Relaxed structures: Ti3Ru2Ir

Biaxial strain was applied to Ti3Ru2Ir in the (001) plane. Positive strain is tensile. The atoms and the rest of the lattice relaxed, so that the only stress is the imposed one.

Ti3Ru2Ir (I4/mmm), relaxed in r2SCAN (VASP):
{"group": "I4/mmm", "cell": {"a": 4.351, "c": 18.467}, "sites": [["Ir", "4e", 0, 0, 0.3334], ["Ru", "2a", 0, 0, 0], ["Ru", "2b", 0, 0, 0.5], ["Ru", "4e", 0, 0, 0.1669], ["Ti", "4d", 0, 0.5, 0.25], ["Ti", "8g", 0, 0.5, 0.0818]]}

Ti3Ru2Ir (I4/mmm), relaxed in PBEsol (VASP):
{"group": "I4/mmm", "cell": {"a": 4.318, "c": 18.326}, "sites": [["Ir", "4e", 0, 0, 0.3336], ["Ru", "2a", 0, 0, 0], ["Ru", "2b", 0, 0, 0.5], ["Ru", "4e", 0, 0, 0.1668], ["Ti", "4d", 0, 0.5, 0.25], ["Ti", "8g", 0, 0.5, 0.0818]]}

Ti3Ru2Ir (I4/mmm), -1.2% biaxial strain in the (001) plane, relaxed in r2SCAN (VASP):
{"group": "I4/mmm", "cell": {"a": 4.299, "c": 18.689}, "sites": [["Ir", "4e", 0, 0, 0.3333], ["Ru", "2a", 0, 0, 0], ["Ru", "2b", 0, 0, 0.5], ["Ru", "4e", 0, 0, 0.1665], ["Ti", "4d", 0, 0.5, 0.25], ["Ti", "8g", 0, 0.5, 0.0815]]}

Ti3Ru2Ir (I4/mmm), -1.2% biaxial strain in the (001) plane, relaxed in PBEsol (VASP):
{"group": "I4/mmm", "cell": {"a": 4.266, "c": 18.563}, "sites": [["Ir", "4e", 0, 0, 0.3335], ["Ru", "2a", 0, 0, 0], ["Ru", "2b", 0, 0, 0.5], ["Ru", "4e", 0, 0, 0.1664], ["Ti", "4d", 0, 0.5, 0.25], ["Ti", "8g", 0, 0.5, 0.0815]]}

Ti3Ru2Ir (I4/mmm), +1.2% biaxial strain in the (001) plane, relaxed in r2SCAN (VASP):
{"group": "I4/mmm", "cell": {"a": 4.403, "c": 18.282}, "sites": [["Ir", "4e", 0, 0, 0.3335], ["Ru", "2a", 0, 0, 0], ["Ru", "2b", 0, 0, 0.5], ["Ru", "4e", 0, 0, 0.1672], ["Ti", "4d", 0, 0.5, 0.25], ["Ti", "8g", 0, 0.5, 0.0821]]}

Ti3Ru2Ir (I4/mmm), +1.2% biaxial strain in the (001) plane, relaxed in PBEsol (VASP):
{"group": "I4/mmm", "cell": {"a": 4.369, "c": 18.129}, "sites": [["Ir", "4e", 0, 0, 0.3336], ["Ru", "2a", 0, 0, 0], ["Ru", "2b", 0, 0, 0.5], ["Ru", "4e", 0, 0, 0.1671], ["Ti", "4d", 0, 0.5, 0.25], ["Ti", "8g", 0, 0.5, 0.0821]]}

Ti3Ru2Ir (I4/mmm), +2.4% biaxial strain in the (001) plane, relaxed in r2SCAN (VASP):
{"group": "I4/mmm", "cell": {"a": 4.456, "c": 18.129}, "sites": [["Ir", "4e", 0, 0, 0.3336], ["Ru", "2a", 0, 0, 0], ["Ru", "2b", 0, 0, 0.5], ["Ru", "4e", 0, 0, 0.1674], ["Ti", "4d", 0, 0.5, 0.25], ["Ti", "8g", 0, 0.5, 0.0824]]}

Ti3Ru2Ir (I4/mmm), +2.4% biaxial strain in the (001) plane, relaxed in PBEsol (VASP):
{"group": "I4/mmm", "cell": {"a": 4.421, "c": 17.973}, "sites": [["Ir", "4e", 0, 0, 0.3336], ["Ru", "2a", 0, 0, 0], ["Ru", "2b", 0, 0, 0.5], ["Ru", "4e", 0, 0, 0.1674], ["Ti", "4d", 0, 0.5, 0.25], ["Ti", "8g", 0, 0.5, 0.0824]]}

Ti3Ru2Ir (I4/mmm), +2.4% biaxial strain in the (001) plane, other dimensions held, relaxed in r2SCAN (VASP):
{"group": "I4/mmm", "cell": {"a": 4.456, "c": 18.468}, "sites": [["Ir", "4e", 0, 0, 0.3335], ["Ru", "2a", 0, 0, 0], ["Ru", "2b", 0, 0, 0.5], ["Ru", "4e", 0, 0, 0.1673], ["Ti", "4d", 0, 0.5, 0.25], ["Ti", "8g", 0, 0.5, 0.0822]]}

Ti3Ru2Ir (I4/mmm), +2.4% biaxial strain in the (001) plane, other dimensions held, relaxed in PBEsol (VASP):
{"group": "I4/mmm", "cell": {"a": 4.421, "c": 18.326}, "sites": [["Ir", "4e", 0, 0, 0.3336], ["Ru", "2a", 0, 0, 0], ["Ru", "2b", 0, 0, 0.5], ["Ru", "4e", 0, 0, 0.1673], ["Ti", "4d", 0, 0.5, 0.25], ["Ti", "8g", 0, 0.5, 0.0822]]}
